Relaxed structures: NiFe

The Fe and Ni atoms of NiFe were arranged in different patterns on the sites that they share. All patterns used one cell of 8 atoms, and the atoms and the lattice relaxed.

NiFe (Imma), spin-polarized, relaxed in PBEsol (VASP):
{"group": "Imma", "cell": {"a": 4.948, "b": 7.004, "c": 4.985}, "sites": [["Fe", "4a", 0, 0, 0], ["Fe", "4c", 0.25, 0.25, 0.25], ["Ni", "4b", 0, 0, 0.5], ["Ni", "4d", 0.25, 0.25, 0.75]]}

NiFe (Fd-3m), spin-polarized, relaxed in PBEsol (VASP):
{"group": "Fd-3m", "origin": 2, "cell": {"a": 7.022}, "sites": [["Fe", "16d", 0, 0, 0.5], ["Ni", "16c", 0, 0, 0]]}
